Ca2ZnTe3 (P-3m1)

This crystal was derived from Ca2MgS3 (P-3m1) by replacing S by Te, then replacing Mg by Zn.

Structure relaxed by r2SCAN in our DFT code. Also run on that structure: the hybrid HSE06 (our DFT code). Relaxed separately: PBEsol (our DFT code) and the machine-learned potential PET-MAD-S 1.6.

Computing times, on virtual CPUs of a shared AMD EPYC server
Method | k-points | One run
r2SCAN (our DFT code) | 7×7×2 | 23 s on 1 CPU
PBEsol (our DFT code) | 7×7×2 | 11 s on 1 CPU
r2SCAN+D4 (our DFT code) | 7×7×2 | 14 s on 1 CPU
SCAN+rVV10 (VASP) | 7×7×2 | not given
DD-r2SCANH (VASP) | 4×4×1 | not given
HSE06 (our DFT code) | 5×5×2 | 60 s on 1 CPU
PET-MAD-S 1.6 | n/a | under 1 s on 1 CPU
One run is the wall time to compute the 6-atom cell from scratch, at fixed geometry with those k-points, plus any analysis of its bands, orbitals and charges, which differs between methods. One run of DD-r2SCANH (VASP) leaves out the run for its permittivity. Semilocal runs correct the energies, forces and stresses of HSE06 (our DFT code) for a coarse k-mesh, and a single run's time leaves them out.

A machine-learned potential finds that this structure, once disturbed, distorts and gains at least 87 meV per atom. Spin-orbit coupling is left out of the properties listed below, though the crystal holds Te. The HSE06 k-mesh is coarse, which can put its gap about 0.05 eV off.

data_Ca2ZnTe3
_symmetry_space_group_name_H-M 'P-3m1'
_symmetry_Int_Tables_number 164
_cell_length_a 4.35
_cell_length_b 4.35
_cell_length_c 10.784
_cell_angle_alpha 90
_cell_angle_beta 90
_cell_angle_gamma 120
loop_
_atom_site_label
_atom_site_fract_x
_atom_site_fract_y
_atom_site_fract_z
Zn1 0 0 0
Te1 0 0 0.5
Te2 0.6667 0.3333 0.1435
Ca1 0.3333 0.6667 0.3246

Ca has 6 Te at 3.14 to 3.18 Å; Zn has 6 Te at 2.95 Å.

Property | Method and value
Band gap (eV) | r2SCAN gives 1.18, HSE06 gives 1.50, PBEsol gives 0.77
Formation energy (eV/atom) | r2SCAN gives −1.291, PBEsol gives −1.087, PET-MAD-S 1.6 gives −1.317
Volume per atom (Å³) | r2SCAN gives 29.45, PBEsol gives 28.31, PET-MAD-S 1.6 gives 29.45
Mean static permittivity | PBEsol gives 29.2
Bulk modulus (GPa) | PBEsol gives 46
Harmonic-mean electron mass (m_e) | r2SCAN gives 0.368, HSE06 gives 0.338, PBEsol gives 0.333

In r2SCAN the gap is indirect; the valence edge is mainly Te p.

At 0 K, r2SCAN finds a vibration that is very soft or unstable, though PBEsol finds no imaginary vibration at the zone centre.